Relaxed structures: Si5Ge3Sn2

Hydrostatic pressure was applied to Si5Ge3Sn2. The atoms and the lattice relaxed at each pressure.

Si5Ge3Sn2 (R3m), relaxed in r2SCAN (our DFT code):
{"group": "R3m", "cell": {"a": 4.055, "c": 49.788}, "sites": [["Ge", "3a", 0, 0, 0.2542], ["Ge", "3a", 0, 0, 0.3936], ["Ge", "3a", 0, 0, 0.8006], ["Si", "3a", 0, 0, 0.0451], ["Si", "3a", 0, 0, 0.206], ["Si", "3a", 0, 0, 0.6027], ["Si", "3a", 0, 0, 0.65], ["Si", "3a", 0, 0, 0.9977], ["Sn", "3a", 0, 0, 0.4467], ["Sn", "3a", 0, 0, 0.8533]]}

Si5Ge3Sn2 (R3m), relaxed in PBEsol (our DFT code):
{"group": "R3m", "cell": {"a": 4.045, "c": 49.67}, "sites": [["Ge", "3a", 0, 0, 0.2545], ["Ge", "3a", 0, 0, 0.3932], ["Ge", "3a", 0, 0, 0.8007], ["Si", "3a", 0, 0, 0.0449], ["Si", "3a", 0, 0, 0.2062], ["Si", "3a", 0, 0, 0.6029], ["Si", "3a", 0, 0, 0.6502], ["Si", "3a", 0, 0, 0.9975], ["Sn", "3a", 0, 0, 0.4464], ["Sn", "3a", 0, 0, 0.8534]]}

Si5Ge3Sn2 (R3m), relaxed in rVV10 (VASP):
{"group": "R3m", "cell": {"a": 4.123, "c": 50.675}, "sites": [["Ge", "3a", 0, 0, 0.2546], ["Ge", "3a", 0, 0, 0.3929], ["Ge", "3a", 0, 0, 0.8008], ["Si", "3a", 0, 0, 0.0444], ["Si", "3a", 0, 0, 0.2063], ["Si", "3a", 0, 0, 0.6032], ["Si", "3a", 0, 0, 0.6501], ["Si", "3a", 0, 0, 0.9975], ["Sn", "3a", 0, 0, 0.4464], ["Sn", "3a", 0, 0, 0.8538]]}

Si5Ge3Sn2 (R3m), relaxed in SCAN+rVV10 (VASP):
{"group": "R3m", "cell": {"a": 4.033, "c": 49.568}, "sites": [["Ge", "3a", 0, 0, 0.2546], ["Ge", "3a", 0, 0, 0.3931], ["Ge", "3a", 0, 0, 0.8006], ["Si", "3a", 0, 0, 0.0448], ["Si", "3a", 0, 0, 0.2063], ["Si", "3a", 0, 0, 0.603], ["Si", "3a", 0, 0, 0.6502], ["Si", "3a", 0, 0, 0.9975], ["Sn", "3a", 0, 0, 0.4464], ["Sn", "3a", 0, 0, 0.8535]]}

Si5Ge3Sn2 (R3m), relaxed in r2SCAN+rVV10+SOC (our DFT code):
{"group": "R3m", "cell": {"a": 4.042, "c": 49.65}, "sites": [["Ge", "3a", 0, 0, 0.2542], ["Ge", "3a", 0, 0, 0.3936], ["Ge", "3a", 0, 0, 0.8006], ["Si", "3a", 0, 0, 0.0451], ["Si", "3a", 0, 0, 0.206], ["Si", "3a", 0, 0, 0.6027], ["Si", "3a", 0, 0, 0.6501], ["Si", "3a", 0, 0, 0.9977], ["Sn", "3a", 0, 0, 0.4467], ["Sn", "3a", 0, 0, 0.8533]]}

Si5Ge3Sn2 (R3m), relaxed in HSE06 (our DFT code):
{"group": "R3m", "cell": {"a": 4.053, "c": 49.786}, "sites": [["Ge", "3a", 0, 0, 0.1994], ["Ge", "3a", 0, 0, 0.6063], ["Ge", "3a", 0, 0, 0.7459], ["Si", "3a", 0, 0, 0.0022], ["Si", "3a", 0, 0, 0.35], ["Si", "3a", 0, 0, 0.3973], ["Si", "3a", 0, 0, 0.7941], ["Si", "3a", 0, 0, 0.9549], ["Sn", "3a", 0, 0, 0.1467], ["Sn", "3a", 0, 0, 0.5532]]}

Si5Ge3Sn2 (R3m), relaxed in LDA (SIESTA):
{"group": "R3m", "cell": {"a": 4.042, "c": 49.544}, "sites": [["Ge", "3a", 0, 0, 0.1994], ["Ge", "3a", 0, 0, 0.6066], ["Ge", "3a", 0, 0, 0.7456], ["Si", "3a", 0, 0, 0.0024], ["Si", "3a", 0, 0, 0.3497], ["Si", "3a", 0, 0, 0.3972], ["Si", "3a", 0, 0, 0.794], ["Si", "3a", 0, 0, 0.955], ["Sn", "3a", 0, 0, 0.1467], ["Sn", "3a", 0, 0, 0.5535]]}

Si5Ge3Sn2 (R3m), at 1 GPa, relaxed in r2SCAN (our DFT code):
{"group": "R3m", "cell": {"a": 4.036, "c": 49.582}, "sites": [["Ge", "3a", 0, 0, 0.1994], ["Ge", "3a", 0, 0, 0.6065], ["Ge", "3a", 0, 0, 0.7458], ["Si", "3a", 0, 0, 0.0023], ["Si", "3a", 0, 0, 0.3499], ["Si", "3a", 0, 0, 0.3973], ["Si", "3a", 0, 0, 0.794], ["Si", "3a", 0, 0, 0.9549], ["Sn", "3a", 0, 0, 0.1467], ["Sn", "3a", 0, 0, 0.5533]]}

Si5Ge3Sn2 (R3m), at 1 GPa, relaxed in PBEsol (our DFT code):
{"group": "R3m", "cell": {"a": 4.025, "c": 49.455}, "sites": [["Ge", "3a", 0, 0, 0.2546], ["Ge", "3a", 0, 0, 0.3931], ["Ge", "3a", 0, 0, 0.8007], ["Si", "3a", 0, 0, 0.0449], ["Si", "3a", 0, 0, 0.2063], ["Si", "3a", 0, 0, 0.6029], ["Si", "3a", 0, 0, 0.6503], ["Si", "3a", 0, 0, 0.9975], ["Sn", "3a", 0, 0, 0.4463], ["Sn", "3a", 0, 0, 0.8534]]}

Si5Ge3Sn2 (R3m), at 1 GPa, relaxed in rVV10 (VASP):
{"group": "R3m", "cell": {"a": 4.101, "c": 50.418}, "sites": [["Ge", "3a", 0, 0, 0.1992], ["Ge", "3a", 0, 0, 0.6071], ["Ge", "3a", 0, 0, 0.7453], ["Si", "3a", 0, 0, 0.0025], ["Si", "3a", 0, 0, 0.3499], ["Si", "3a", 0, 0, 0.3968], ["Si", "3a", 0, 0, 0.7936], ["Si", "3a", 0, 0, 0.9556], ["Sn", "3a", 0, 0, 0.1463], ["Sn", "3a", 0, 0, 0.5537]]}

Si5Ge3Sn2 (R3m), at 1 GPa, relaxed in r2SCAN+rVV10+SOC (our DFT code):
{"group": "R3m", "cell": {"a": 4.023, "c": 49.45}, "sites": [["Ge", "3a", 0, 0, 0.2542], ["Ge", "3a", 0, 0, 0.3935], ["Ge", "3a", 0, 0, 0.8007], ["Si", "3a", 0, 0, 0.0451], ["Si", "3a", 0, 0, 0.206], ["Si", "3a", 0, 0, 0.6027], ["Si", "3a", 0, 0, 0.6501], ["Si", "3a", 0, 0, 0.9977], ["Sn", "3a", 0, 0, 0.4466], ["Sn", "3a", 0, 0, 0.8532]]}

Si5Ge3Sn2 (R3m), at 1 GPa, relaxed in HSE06 (our DFT code):
{"group": "R3m", "cell": {"a": 4.035, "c": 49.58}, "sites": [["Ge", "3a", 0, 0, 0.1994], ["Ge", "3a", 0, 0, 0.6064], ["Ge", "3a", 0, 0, 0.7458], ["Si", "3a", 0, 0, 0.0022], ["Si", "3a", 0, 0, 0.3499], ["Si", "3a", 0, 0, 0.3973], ["Si", "3a", 0, 0, 0.7941], ["Si", "3a", 0, 0, 0.9549], ["Sn", "3a", 0, 0, 0.1467], ["Sn", "3a", 0, 0, 0.5533]]}

Si5Ge3Sn2 (R3m), at 2 GPa, relaxed in r2SCAN (our DFT code):
{"group": "R3m", "cell": {"a": 4.018, "c": 49.39}, "sites": [["Ge", "3a", 0, 0, 0.1993], ["Ge", "3a", 0, 0, 0.6065], ["Ge", "3a", 0, 0, 0.7457], ["Si", "3a", 0, 0, 0.0023], ["Si", "3a", 0, 0, 0.3499], ["Si", "3a", 0, 0, 0.3972], ["Si", "3a", 0, 0, 0.7939], ["Si", "3a", 0, 0, 0.9549], ["Sn", "3a", 0, 0, 0.1467], ["Sn", "3a", 0, 0, 0.5534]]}

Si5Ge3Sn2 (R3m), at 2 GPa, relaxed in PBEsol (our DFT code):
{"group": "R3m", "cell": {"a": 4.006, "c": 49.256}, "sites": [["Ge", "3a", 0, 0, 0.1992], ["Ge", "3a", 0, 0, 0.6069], ["Ge", "3a", 0, 0, 0.7453], ["Si", "3a", 0, 0, 0.0025], ["Si", "3a", 0, 0, 0.3497], ["Si", "3a", 0, 0, 0.3971], ["Si", "3a", 0, 0, 0.7936], ["Si", "3a", 0, 0, 0.9551], ["Sn", "3a", 0, 0, 0.1466], ["Sn", "3a", 0, 0, 0.5538]]}

Si5Ge3Sn2 (R3m), at 2 GPa, relaxed in rVV10 (VASP):
{"group": "R3m", "cell": {"a": 4.08, "c": 50.18}, "sites": [["Ge", "3a", 0, 0, 0.2547], ["Ge", "3a", 0, 0, 0.3928], ["Ge", "3a", 0, 0, 0.8008], ["Si", "3a", 0, 0, 0.0444], ["Si", "3a", 0, 0, 0.2064], ["Si", "3a", 0, 0, 0.6033], ["Si", "3a", 0, 0, 0.6502], ["Si", "3a", 0, 0, 0.9974], ["Sn", "3a", 0, 0, 0.4462], ["Sn", "3a", 0, 0, 0.8537]]}

Si5Ge3Sn2 (R3m), at 2 GPa, relaxed in r2SCAN+rVV10+SOC (our DFT code):
{"group": "R3m", "cell": {"a": 4.006, "c": 49.262}, "sites": [["Ge", "3a", 0, 0, 0.2543], ["Ge", "3a", 0, 0, 0.3935], ["Ge", "3a", 0, 0, 0.8007], ["Si", "3a", 0, 0, 0.0451], ["Si", "3a", 0, 0, 0.2061], ["Si", "3a", 0, 0, 0.6027], ["Si", "3a", 0, 0, 0.6502], ["Si", "3a", 0, 0, 0.9977], ["Sn", "3a", 0, 0, 0.4465], ["Sn", "3a", 0, 0, 0.8532]]}

Si5Ge3Sn2 (R3m), at 2 GPa, relaxed in HSE06 (our DFT code):
{"group": "R3m", "cell": {"a": 4.018, "c": 49.387}, "sites": [["Ge", "3a", 0, 0, 0.1994], ["Ge", "3a", 0, 0, 0.6064], ["Ge", "3a", 0, 0, 0.7458], ["Si", "3a", 0, 0, 0.0022], ["Si", "3a", 0, 0, 0.3499], ["Si", "3a", 0, 0, 0.3973], ["Si", "3a", 0, 0, 0.7941], ["Si", "3a", 0, 0, 0.9549], ["Sn", "3a", 0, 0, 0.1467], ["Sn", "3a", 0, 0, 0.5533]]}

Si5Ge3Sn2 (R3m), at 4 GPa, relaxed in r2SCAN (our DFT code):
{"group": "R3m", "cell": {"a": 3.985, "c": 49.038}, "sites": [["Ge", "3a", 0, 0, 0.1993], ["Ge", "3a", 0, 0, 0.6066], ["Ge", "3a", 0, 0, 0.7456], ["Si", "3a", 0, 0, 0.0023], ["Si", "3a", 0, 0, 0.3498], ["Si", "3a", 0, 0, 0.3972], ["Si", "3a", 0, 0, 0.7938], ["Si", "3a", 0, 0, 0.9549], ["Sn", "3a", 0, 0, 0.1468], ["Sn", "3a", 0, 0, 0.5536]]}

Si5Ge3Sn2 (R3m), at 4 GPa, relaxed in PBEsol (our DFT code):
{"group": "R3m", "cell": {"a": 3.972, "c": 48.893}, "sites": [["Ge", "3a", 0, 0, 0.2548], ["Ge", "3a", 0, 0, 0.3929], ["Ge", "3a", 0, 0, 0.8008], ["Si", "3a", 0, 0, 0.0448], ["Si", "3a", 0, 0, 0.2065], ["Si", "3a", 0, 0, 0.603], ["Si", "3a", 0, 0, 0.6504], ["Si", "3a", 0, 0, 0.9974], ["Sn", "3a", 0, 0, 0.4459], ["Sn", "3a", 0, 0, 0.8533]]}

Si5Ge3Sn2 (R3m), at 4 GPa, relaxed in rVV10 (VASP):
{"group": "R3m", "cell": {"a": 4.043, "c": 49.753}, "sites": [["Ge", "3a", 0, 0, 0.1991], ["Ge", "3a", 0, 0, 0.6073], ["Ge", "3a", 0, 0, 0.7451], ["Si", "3a", 0, 0, 0.0027], ["Si", "3a", 0, 0, 0.3497], ["Si", "3a", 0, 0, 0.3967], ["Si", "3a", 0, 0, 0.7934], ["Si", "3a", 0, 0, 0.9556], ["Sn", "3a", 0, 0, 0.1464], ["Sn", "3a", 0, 0, 0.554]]}

Si5Ge3Sn2 (R3m), at 4 GPa, relaxed in SCAN+rVV10 (VASP):
{"group": "R3m", "cell": {"a": 3.964, "c": 48.9}, "sites": [["Ge", "3a", 0, 0, 0.2544], ["Ge", "3a", 0, 0, 0.3933], ["Ge", "3a", 0, 0, 0.8008], ["Si", "3a", 0, 0, 0.045], ["Si", "3a", 0, 0, 0.2063], ["Si", "3a", 0, 0, 0.6029], ["Si", "3a", 0, 0, 0.6502], ["Si", "3a", 0, 0, 0.9976], ["Sn", "3a", 0, 0, 0.4462], ["Sn", "3a", 0, 0, 0.8532]]}

Si5Ge3Sn2 (R3m), at 4 GPa, relaxed in r2SCAN+rVV10+SOC (our DFT code):
{"group": "R3m", "cell": {"a": 3.975, "c": 48.913}, "sites": [["Ge", "3a", 0, 0, 0.1993], ["Ge", "3a", 0, 0, 0.6066], ["Ge", "3a", 0, 0, 0.7456], ["Si", "3a", 0, 0, 0.0023], ["Si", "3a", 0, 0, 0.3498], ["Si", "3a", 0, 0, 0.3972], ["Si", "3a", 0, 0, 0.7938], ["Si", "3a", 0, 0, 0.9549], ["Sn", "3a", 0, 0, 0.1468], ["Sn", "3a", 0, 0, 0.5536]]}

Si5Ge3Sn2 (R3m), at 4 GPa, relaxed in HSE06 (our DFT code):
{"group": "R3m", "cell": {"a": 3.987, "c": 49.03}, "sites": [["Ge", "3a", 0, 0, 0.2543], ["Ge", "3a", 0, 0, 0.3935], ["Ge", "3a", 0, 0, 0.8007], ["Si", "3a", 0, 0, 0.0451], ["Si", "3a", 0, 0, 0.206], ["Si", "3a", 0, 0, 0.6028], ["Si", "3a", 0, 0, 0.6502], ["Si", "3a", 0, 0, 0.9977], ["Sn", "3a", 0, 0, 0.4465], ["Sn", "3a", 0, 0, 0.8532]]}

Si5Ge3Sn2 (R3m), at 4 GPa, relaxed in LDA (SIESTA):
{"group": "R3m", "cell": {"a": 3.972, "c": 48.762}, "sites": [["Ge", "3a", 0, 0, 0.1993], ["Ge", "3a", 0, 0, 0.6069], ["Ge", "3a", 0, 0, 0.7453], ["Si", "3a", 0, 0, 0.0026], ["Si", "3a", 0, 0, 0.3495], ["Si", "3a", 0, 0, 0.397], ["Si", "3a", 0, 0, 0.7937], ["Si", "3a", 0, 0, 0.9551], ["Sn", "3a", 0, 0, 0.1467], ["Sn", "3a", 0, 0, 0.5539]]}
